Crystal record: KTlPdClBr3 (Pm)

This crystal was modelled from Tl2PdClBr3 (Amm2) by replacing 50% of the Tl by K in an ordered pattern.

The geometry is from HSE06 (our DFT code, 420 eV cutoff) under symmetry constraints. Values from r2SCAN (our DFT code) and r2SCAN+SOC (our DFT code) follow a separate relaxation.

Computing times, on virtual CPUs of a shared Intel Xeon server
Method | k-points | One run
HSE06 (our DFT code) | 6×4×4 | 3.2 min on 2 CPUs
r2SCAN (our DFT code) | 6×4×4 | 89 s on 1 CPU
SCAN+rVV10 (VASP) | 6×4×4 | not given
r2SCAN+SOC (our DFT code) | 6×4×4 | 2.1 min on 2 CPUs
RS-DDH (VASP) | 3×2×2 | not given
One run is the wall time to compute the 7-atom cell from scratch, at fixed geometry with those k-points, plus any analysis of its bands, orbitals and charges, which differs between methods. One run of RS-DDH (VASP) leaves out the run for its permittivity.

The formation energy's elemental references include the Br2 molecule.

Property | Method and value
Band gap (eV) | HSE06 gives 2.48, r2SCAN gives 1.37, r2SCAN+SOC gives 1.26
Formation energy (eV/atom) | HSE06 gives −1.154, r2SCAN gives −1.198, r2SCAN+SOC gives −1.170
Volume per atom (Å³) | HSE06 gives 34.70, r2SCAN gives 33.32, r2SCAN+SOC gives 33.24
Harmonic-mean electron mass (m_e) | r2SCAN gives 0.831, r2SCAN+SOC gives 0.834

In HSE06 the gap is indirect. The hybrid RS-DDH in the program VASP disagrees on the band gap, giving 3.58 eV. LDA in the program GPAW disagrees on the volume per atom, giving 29.42 Å³.

At 0 K, HSE06 finds no imaginary vibration at the zone centre.

The crystal is monoclinic (Pm). Its primitive cell in POSCAR format:
KTlPdClBr3
1.0
4.3656 0 0
0 5.2063 5.4172
0 -5.1336 5.3467
Cl Br Pd K Tl
1 3 1 1 1
Direct
0.5 0.9618 0.9719
0.5 0.5275 0.5222
0.5 0.5135 0.9887
0.5 0.9863 0.5148
0.5 0.7498 0.752
0 0.7622 0.239
0 0.2444 0.7567

K has 6 Br at 3.46 to 3.47 and 2 Cl at 3.27 Å; Tl has 6 Br at 3.47 to 3.48 and 2 Cl at 3.40 Å; Pd has 3 Br at 2.43 to 2.45 and 1 Cl at 2.32 Å.